Relaxed structures: In3PAsSb

Films of In3PAsSb with (100) faces were cut to different thicknesses. Each has the bulk's composition, and bare surfaces. Indices refer to the conventional cell of the ordered crystal (Imm2). On the tetragonal axes of the simpler crystal in which P and As aren't told apart, (100) is of the type {100}. The in-plane lattice was held at the bulk's, and all atoms relaxed.

The (100) surface of In3PAsSb (Imm2), 4.4 Å film, relaxed in PBE (VASP):
12
Lattice="18.7519 0 0 0 4.4315 0 0 0 15.2157" pbc="T T F"
Sb 2.068 0 5.404
As 13.931 0 6.232
In 3.04 2.216 6.85
In 15.239 2.216 6.938
In 18.507 0 7.028
P 8.159 0 7.269
P 17.535 2.216 7.946
In 9.131 2.216 8.187
In 5.863 0 8.277
In 12.416 0 8.366
As 4.555 2.216 8.984
Sb 11.444 2.216 9.812
